Crystal record: Ti2NbRu6Al3 (P-3m1)

The starting structure is that of TiRu2Al (Fm-3m), with 1/3 of the Ti replaced by Nb in one ordered arrangement.

r2SCAN: meta-GGA DFT (our DFT code), gave the structure
HSE06: hybrid DFT (our DFT code), at the r2SCAN geometry
PBEsol: plane-wave DFT (our DFT code), relaxed for itself
PET-MAD-S 1.6: machine-learned potential, relaxed for itself

Computing times, on virtual CPUs of a shared AMD EPYC server
Method | k-points | One run
r2SCAN (our DFT code) | 8×8×3 | 36 s on 1 CPU
r2SCAN (VASP) | 8×8×3 | not given
PBEsol (our DFT code) | 8×8×3 | 22 s on 1 CPU
r2SCAN+SOC (our DFT code) | 8×8×3 | 52 s on 2 CPUs
HSE06 (our DFT code) | 8×8×3 | 56 s on 6 CPUs
PET-MAD-S 1.6 | n/a | under 1 s on 1 CPU
One run is the wall time to compute the 12-atom cell from scratch, at fixed geometry with those k-points, plus any analysis of its bands, orbitals and charges, which differs between methods.

HSE06 tends to make a metal's bands too wide and its moments too large, so a GGA is often nearer to measurement. The density of states is a broadened average over interpolated bands, and can be 20% or more from the value at the Fermi level itself.

data_Ti2NbRu6Al3
_symmetry_space_group_name_H-M 'P-3m1'
_symmetry_Int_Tables_number 164
_cell_length_a 4.304
_cell_length_b 4.304
_cell_length_c 10.544
_cell_angle_alpha 90
_cell_angle_beta 90
_cell_angle_gamma 120
loop_
_atom_site_label
_atom_site_fract_x
_atom_site_fract_y
_atom_site_fract_z
Al1 0 0 0
Al2 0.3333 0.6667 0.3292
Ti1 0.6667 0.3333 0.1636
Nb1 0 0 0.5
Ru1 0 0 0.2487
Ru2 0.3333 0.6667 0.0827
Ru3 0.6667 0.3333 0.4159

Property | r2SCAN | HSE06 | PBEsol | PET-MAD-S 1.6
Formation energy (eV/atom) | −0.812 | n/a | −0.710 | −0.856
Volume per atom (Å³) | 14.09 | n/a | 13.90 | 14.11
Bulk modulus (GPa) | n/a | n/a | 235 | 201
Density of states within 0.4 eV of E_F (states/eV per atom) | 0.69 | 0.56 | 0.70 | n/a
Shear modulus (GPa) | n/a | n/a | 103 | 109
Debye temperature from elasticity (K) | n/a | n/a | 476 | 488
Highest phonon at Γ (cm⁻¹) | n/a | n/a | 326 | 319

It has no band gap in r2SCAN, and the states at the Fermi level are mainly Ru d. It has none in HSE06 either.

At 0 K, PBEsol finds no imaginary vibration at the zone centre.